CaYPS (R3m)

The starting structure is a calculated one from the Alexandria database (agm005213350).

Method
We optimised the atoms and lattice with plane-wave r2SCAN in VASP, keeping the symmetry. We then ran the hybrid HSE06 (VASP) on the result.

Computing times, on virtual CPUs of a shared Intel Xeon server
Method | k-points | One run
r2SCAN (VASP) | 10×10×10 | not given
rSCAN (GPAW) | 10×10×10 | 13 min on 2 CPUs
LC-ωPBE (VASP) | 6×6×6 | not given
HSE06 (VASP) | 10×10×10 | not given
RPA@r2SCAN (VASP) | n/a | not given
One run is the wall time to compute the 4-atom cell from scratch, at fixed geometry with those k-points, plus any analysis of its bands, orbitals and charges, which differs between methods. HSE06 (VASP) takes its exact exchange from every second k-point along each axis. The RPA's time for a cell covers about twenty starts of its program, on the primitive cell and several k-meshes, which count as one run.

The formation energy's elemental references include orthorhombic P and the S8 molecule. A mobility here is the drift mobility that phonons alone allow, with no impurities, defects or alloy disorder; a Hall mobility can be 0.6 to 2 times that. It is from the Boltzmann equation at the r2SCAN geometry, with bands fitted to a separate HSE06 run and spin–orbit coupling added. The phonons and couplings are PBEsol's, as the program for them takes no meta-GGA. The phonons are adjusted to match the speeds of sound and zone-centre vibrations of r2SCAN (VASP), and PBEsol's permittivity is lowered by a rule tuned to measured ones. In tests with r2SCAN the mobility was 0.7 to 1.2 times the highest measured one for the purest crystals (Si, Ge, GaAs and InP). Across 33 crystals this ratio was typically 1.3, as it was with PBEsol, and between 0.8 and 5 in four cases out of five. A change of under about 10% can be numerical.

Structure
The crystal is trigonal (R3m). Its primitive cell in extended XYZ format, in Å:
4
Lattice="-2.0173 3.4941 0 2.0173 3.4941 0 -2.0173 -1.1647 -6.6323" pbc="T T T"
P 0 2.329 -1.706
S -2.017 3.494 -4.878
Ca 0 2.329 -6.632
Y 0 4.659 -3.203

Properties
Band gap (eV): r2SCAN gives 0.91, HSE06 gives 1.27
Formation energy (eV/atom): r2SCAN gives −2.090
Volume per atom (Å³): r2SCAN gives 23.37
Electron mobility at 300 K (mean over directions), in cm²/(V s): r2SCAN gives 143

In r2SCAN the gap is indirect; the valence edge is mainly P p and S p; the conduction edge is mainly Y d and Ca d. LC-ωPBE typically makes a semiconductor's gap 4.5 eV too wide. The hybrid LC-ωPBE in the program VASP disagrees on the band gap, giving 5.60 eV. Local-orbital LDA in the program SIESTA disagrees on the band gap, giving 0.19 eV.

Stability
At 0 K, r2SCAN finds no imaginary vibration at the zone centre. The RPA's numerical error is about 5 meV per atom in a crystal with a clear gap and 15 in one without, or at times three times that, so it doesn't resolve smaller differences. In RPA@r2SCAN (VASP), at the r2SCAN geometry, this crystal's formation energy from the elements is −2.092 eV/atom.